Computed properties of Ta2Cu (P21/m)

Ta2Cu was derived from V2Cu (P21/m) by replacing V by Ta.

Method
We optimised the atoms and lattice with plane-wave r2SCAN in our DFT code, keeping the symmetry. For comparison we relaxed it with the hybrid HSE06 (our DFT code), PBEsol (our DFT code) and the machine-learned potential PET-MAD-S 1.6.

Computing times, on virtual CPUs of a shared AMD EPYC server
Method | k-points | One run
r2SCAN (our DFT code) | 17×10×6 | 2.6 min on 1 CPU
PBEsol (our DFT code) | 17×10×6 | 89 s on 1 CPU
OFR2 (VASP) | 17×10×6 | not given
r2SCAN+SOC (our DFT code) | 17×10×6 | 86 s on 6 CPUs
HSE06 (our DFT code) | 14×8×5 | 2.1 min on 8 CPUs
PET-MAD-S 1.6 | n/a | under 1 s on 1 CPU
One run is the wall time to compute the 6-atom cell from scratch, at fixed geometry with those k-points, plus any analysis of its bands, orbitals and charges, which differs between methods.

HSE06 tends to make a metal's bands too wide and its moments too large, so a GGA is often nearer to measurement. The density of states is a broadened average over interpolated bands, and can be 20% or more from the value at the Fermi level itself.

Properties
Formation energy (eV/atom): r2SCAN gives 0.087, HSE06 gives 0.113, PBEsol gives 0.077, PET-MAD-S 1.6 gives 0.065
Volume per atom (Å³): r2SCAN gives 15.94, HSE06 gives 16.13, PBEsol gives 15.62, PET-MAD-S 1.6 gives 15.92
Bulk modulus (GPa): PBEsol gives 193, PET-MAD-S 1.6 gives 165
Density of states at E_F (states/eV per atom): r2SCAN gives 0.89, HSE06 gives 0.61, PBEsol gives 0.94
Shear modulus (GPa): PBEsol gives 53, PET-MAD-S 1.6 gives 58
Debye temperature from elasticity (K): PBEsol gives 252, PET-MAD-S 1.6 gives 262
Highest phonon at Γ (cm⁻¹): r2SCAN gives 213, HSE06 gives 207, PBEsol gives 216, PET-MAD-S 1.6 gives 216

It has no band gap in r2SCAN, and the states at the Fermi level are mainly Ta d. It has none in HSE06 either.

Stability
At 0 K, r2SCAN finds no imaginary vibration at the zone centre. In r2SCAN it is unstable against its elements.

Structure
Monoclinic, P21/m (No. 11), with a = 2.779 Å, b = 4.566 Å, c = 7.560 Å, β = 94.4°
Ta 2e (0.991, 1/4, 0.217), 2e (0.317, 3/4, 0.423)
Cu 2e (0.566, 3/4, 0.092)